Relaxed structures: TiGe3O8

In TiGe3O8, one Ti atom in 4 was replaced by Al or Sb. All runs used one cell of 48 atoms, in which the atoms and the lattice relaxed.

TiGe3O8 (Pmmm), relaxed in r2SCAN+D3(BJ):
{"group": "Pmmm", "cell": {"a": 2.877, "b": 6.298, "c": 6.317}, "sites": [["Ge", "1a", 0, 0, 0], ["Ge", "1d", 0.5, 0, 0.5], ["Ge", "1g", 0, 0.5, 0.5], ["O", "2m", 0, 0.299, 0], ["O", "2n", 0, 0.1935, 0.5], ["O", "2s", 0.5, 0, 0.1944], ["O", "2t", 0.5, 0.5, 0.3101], ["Ti", "1f", 0.5, 0.5, 0]]}

TiGe3O8 (Pmmm), relaxed in HSE06:
{"group": "Pmmm", "cell": {"a": 2.874, "b": 6.307, "c": 6.326}, "sites": [["Ge", "1a", 0, 0, 0], ["Ge", "1d", 0.5, 0, 0.5], ["Ge", "1g", 0, 0.5, 0.5], ["O", "2m", 0, 0.3003, 0], ["O", "2n", 0, 0.1928, 0.5], ["O", "2s", 0.5, 0, 0.1936], ["O", "2t", 0.5, 0.5, 0.3104], ["Ti", "1f", 0.5, 0.5, 0]]}

Al substituting for Ti in TiGe3O8 (Pmmm), 1 in 4, relaxed in r2SCAN:
{"group": "Fmmm", "cell": {"a": 11.505, "b": 12.572, "c": 12.632}, "sites": [["Al", "4b", 0, 0, 0.5], ["Ge", "8c", 0, 0.25, 0.25], ["Ge", "8f", 0.25, 0.25, 0.25], ["Ge", "16n", 0.1241, 0, 0.2528], ["Ge", "16o", 0.1247, 0.2475, 0.5], ["O", "8i", 0, 0, 0.1565], ["O", "8i", 0, 0, 0.3485], ["O", "16j", 0.25, 0.25, 0.0975], ["O", "16m", 0, 0.2499, 0.0979], ["O", "16n", 0.2487, 0, 0.1554], ["O", "16o", 0.1226, 0.0993, 0.5], ["O", "16o", 0.1249, 0.1014, 0], ["O", "32p", 0.125, 0.1533, 0.2504], ["Ti", "4a", 0, 0, 0], ["Ti", "8g", 0.2468, 0, 0.5]]}

Al substituting for Ti in TiGe3O8 (Pmmm), 1 in 4, relaxed in PBEsol:
{"group": "Fmmm", "cell": {"a": 11.536, "b": 12.613, "c": 12.667}, "sites": [["Al", "4b", 0, 0, 0.5], ["Ge", "8c", 0, 0.25, 0.25], ["Ge", "8f", 0.25, 0.25, 0.25], ["Ge", "16n", 0.1241, 0, 0.2527], ["Ge", "16o", 0.1247, 0.2473, 0.5], ["O", "8i", 0, 0, 0.1562], ["O", "8i", 0, 0, 0.3486], ["O", "16j", 0.25, 0.25, 0.0974], ["O", "16m", 0, 0.25, 0.4023], ["O", "16n", 0.2486, 0, 0.1551], ["O", "16o", 0.1232, 0.0987, 0.5], ["O", "16o", 0.1248, 0.1008, 0], ["O", "32p", 0.125, 0.1534, 0.2503], ["Ti", "4a", 0, 0, 0], ["Ti", "8g", 0.2474, 0, 0.5]]}

Al substituting for Ti in TiGe3O8 (Pmmm), 1 in 4, relaxed in r2SCAN+D3(BJ):
{"group": "Fmmm", "cell": {"a": 11.488, "b": 12.536, "c": 12.596}, "sites": [["Al", "4b", 0, 0, 0.5], ["Ge", "8c", 0, 0.25, 0.25], ["Ge", "8f", 0.25, 0.25, 0.25], ["Ge", "16n", 0.1241, 0, 0.2528], ["Ge", "16o", 0.1247, 0.2476, 0.5], ["O", "8i", 0, 0, 0.1565], ["O", "8i", 0, 0, 0.3486], ["O", "16j", 0.25, 0.25, 0.0976], ["O", "16m", 0, 0.2498, 0.098], ["O", "16n", 0.2486, 0, 0.1553], ["O", "16o", 0.1225, 0.0994, 0.5], ["O", "16o", 0.1249, 0.1015, 0], ["O", "32p", 0.125, 0.1532, 0.2504], ["Ti", "4a", 0, 0, 0], ["Ti", "8g", 0.2468, 0, 0.5]]}

Sb substituting for Ti in TiGe3O8 (Pmmm), 1 in 4, spin-polarized, relaxed in r2SCAN:
{"group": "Fmmm", "cell": {"a": 11.595, "b": 12.661, "c": 12.682}, "sites": [["Ge", "8c", 0, 0.25, 0.25], ["Ge", "8f", 0.25, 0.25, 0.25], ["Ge", "16n", 0.1263, 0, 0.2486], ["Ge", "16o", 0.1251, 0.2487, 0.5], ["O", "8i", 0, 0, 0.1565], ["O", "8i", 0, 0, 0.3441], ["O", "16j", 0.25, 0.25, 0.0973], ["O", "16m", 0, 0.2471, 0.4027], ["O", "16n", 0.2499, 0, 0.3448], ["O", "16o", 0.1244, 0.1043, 0], ["O", "16o", 0.1275, 0.1, 0.5], ["O", "32p", 0.125, 0.1532, 0.2496], ["Sb", "4b", 0, 0, 0.5], ["Ti", "4a", 0, 0, 0], ["Ti", "8g", 0.238, 0, 0]]}

Sb substituting for Ti in TiGe3O8 (Pmmm), 1 in 4, spin-polarized, relaxed in PBEsol:
{"group": "Fmmm", "cell": {"a": 11.639, "b": 12.698, "c": 12.714}, "sites": [["Ge", "8c", 0, 0.25, 0.25], ["Ge", "8f", 0.25, 0.25, 0.25], ["Ge", "16n", 0.1265, 0, 0.2484], ["Ge", "16o", 0.1251, 0.2486, 0.5], ["O", "8i", 0, 0, 0.1557], ["O", "8i", 0, 0, 0.3436], ["O", "16j", 0.25, 0.25, 0.0971], ["O", "16m", 0, 0.2466, 0.4028], ["O", "16n", 0.2499, 0, 0.3453], ["O", "16o", 0.1236, 0.1033, 0], ["O", "16o", 0.1286, 0.0994, 0.5], ["O", "32p", 0.125, 0.1532, 0.2494], ["Sb", "4b", 0, 0, 0.5], ["Ti", "4a", 0, 0, 0], ["Ti", "8g", 0.2379, 0, 0]]}

Sb substituting for Ti in TiGe3O8 (Pmmm), 1 in 4, spin-polarized, relaxed in r2SCAN+D3(BJ):
{"group": "Fmmm", "cell": {"a": 11.578, "b": 12.624, "c": 12.644}, "sites": [["Ge", "8c", 0, 0.25, 0.25], ["Ge", "8f", 0.25, 0.25, 0.25], ["Ge", "16n", 0.1263, 0, 0.2486], ["Ge", "16o", 0.1251, 0.2486, 0.5], ["O", "8i", 0, 0, 0.1563], ["O", "8i", 0, 0, 0.3441], ["O", "16j", 0.25, 0.25, 0.0974], ["O", "16m", 0, 0.2469, 0.4026], ["O", "16n", 0.2498, 0, 0.3449], ["O", "16o", 0.1244, 0.1045, 0], ["O", "16o", 0.1275, 0.1, 0.5], ["O", "32p", 0.125, 0.1531, 0.2496], ["Sb", "4b", 0, 0, 0.5], ["Ti", "4a", 0, 0, 0], ["Ti", "8g", 0.238, 0, 0]]}

Sb substituting for Ti in TiGe3O8 (Pmmm), 1 in 4, spin-polarized, relaxed in HSE06:
{"group": "Fmmm", "cell": {"a": 11.557, "b": 12.652, "c": 12.669}, "sites": [["Ge", "8c", 0, 0.25, 0.25], ["Ge", "8f", 0.25, 0.25, 0.25], ["Ge", "16n", 0.1263, 0, 0.2487], ["Ge", "16o", 0.1252, 0.2487, 0.5], ["O", "8i", 0, 0, 0.1569], ["O", "8i", 0, 0, 0.3443], ["O", "16j", 0.25, 0.25, 0.0972], ["O", "16m", 0, 0.2476, 0.4031], ["O", "16n", 0.2499, 0, 0.3447], ["O", "16o", 0.1266, 0.1041, 0], ["O", "16o", 0.1274, 0.0996, 0.5], ["O", "32p", 0.125, 0.1535, 0.2498], ["Sb", "4b", 0, 0, 0.5], ["Ti", "4a", 0, 0, 0], ["Ti", "8g", 0.2374, 0, 0]]}
